Relaxed structures: TaV2

In TaV2, one V atom in 16 was replaced by Ag, In or Au. All runs used one cell of 24 atoms, in which the atoms and the lattice relaxed.

Ag substituting for V in TaV2 (Fd-3m), 1 in 16, relaxed in r2SCAN:
{"group": "R-3m", "cell": {"a": 10.009, "c": 12.514}, "sites": [["Ag", "3a", 0, 0, 0], ["Ta", "6c", 0, 0, 0.3763], ["Ta", "18h", 0.0037, 0.5019, 0.3743], ["V", "9e", 0, 0.5, 0], ["V", "18g", 0, 0.2517, 0.5], ["V", "18h", 0.0836, 0.1671, 0.1718]]}

Ag substituting for V in TaV2 (Fd-3m), 1 in 16, relaxed in PBEsol:
{"group": "R-3m", "cell": {"a": 9.932, "c": 12.451}, "sites": [["Ag", "3a", 0, 0, 0], ["Ta", "6c", 0, 0, 0.3764], ["Ta", "18h", 0.0036, 0.5018, 0.3742], ["V", "9e", 0, 0.5, 0], ["V", "18g", 0, 0.2514, 0.5], ["V", "18h", 0.0835, 0.1669, 0.1718]]}

Ag substituting for V in TaV2 (Fd-3m), 1 in 16, relaxed in r2SCAN+SOC:
{"group": "R-3m", "cell": {"a": 10.005, "c": 12.51}, "sites": [["Ag", "3a", 0, 0, 0], ["Ta", "6c", 0, 0, 0.3763], ["Ta", "18h", 0.0037, 0.5018, 0.3744], ["V", "9e", 0, 0.5, 0], ["V", "18g", 0, 0.2518, 0.5], ["V", "18h", 0.0836, 0.1672, 0.1717]]}

In substituting for V in TaV2 (Fd-3m), 1 in 16, relaxed in r2SCAN:
{"group": "R-3m", "cell": {"a": 10.031, "c": 12.601}, "sites": [["In", "3a", 0, 0, 0], ["Ta", "6c", 0, 0, 0.3763], ["Ta", "18h", 0.0068, 0.5034, 0.3743], ["V", "9e", 0, 0.5, 0], ["V", "18g", 0, 0.2507, 0.5], ["V", "18h", 0.0843, 0.1685, 0.1743]]}

In substituting for V in TaV2 (Fd-3m), 1 in 16, relaxed in PBEsol:
{"group": "R-3m", "cell": {"a": 9.953, "c": 12.542}, "sites": [["In", "3a", 0, 0, 0], ["Ta", "6c", 0, 0, 0.3764], ["Ta", "18h", 0.0068, 0.5034, 0.3743], ["V", "9e", 0, 0.5, 0], ["V", "18g", 0, 0.2504, 0.5], ["V", "18h", 0.0842, 0.1684, 0.1742]]}

In substituting for V in TaV2 (Fd-3m), 1 in 16, relaxed in r2SCAN+SOC:
{"group": "R-3m", "cell": {"a": 10.029, "c": 12.591}, "sites": [["In", "3a", 0, 0, 0], ["Ta", "6c", 0, 0, 0.3763], ["Ta", "18h", 0.0068, 0.5034, 0.3744], ["V", "9e", 0, 0.5, 0], ["V", "18g", 0, 0.2507, 0.5], ["V", "18h", 0.0843, 0.1686, 0.1742]]}

Au substituting for V in TaV2 (Fd-3m), 1 in 16, relaxed in r2SCAN:
{"group": "R-3m", "cell": {"a": 10.012, "c": 12.51}, "sites": [["Au", "3a", 0, 0, 0], ["Ta", "6c", 0, 0, 0.3758], ["Ta", "18h", 0.0031, 0.5015, 0.3746], ["V", "9e", 0, 0.5, 0], ["V", "18g", 0, 0.2512, 0.5], ["V", "18h", 0.0838, 0.1677, 0.1716]]}

Au substituting for V in TaV2 (Fd-3m), 1 in 16, relaxed in PBEsol:
{"group": "R-3m", "cell": {"a": 9.94, "c": 12.438}, "sites": [["Au", "3a", 0, 0, 0], ["Ta", "6c", 0, 0, 0.376], ["Ta", "18h", 0.0029, 0.5014, 0.3744], ["V", "9e", 0, 0.5, 0], ["V", "18g", 0, 0.251, 0.5], ["V", "18h", 0.0838, 0.1675, 0.1718]]}

Au substituting for V in TaV2 (Fd-3m), 1 in 16, relaxed in r2SCAN+SOC:
{"group": "R-3m", "cell": {"a": 10.01, "c": 12.496}, "sites": [["Au", "3a", 0, 0, 0], ["Ta", "6c", 0, 0, 0.3758], ["Ta", "18h", 0.0028, 0.5014, 0.3746], ["V", "9e", 0, 0.5, 0], ["V", "18g", 0, 0.2513, 0.5], ["V", "18h", 0.0838, 0.1677, 0.1716]]}
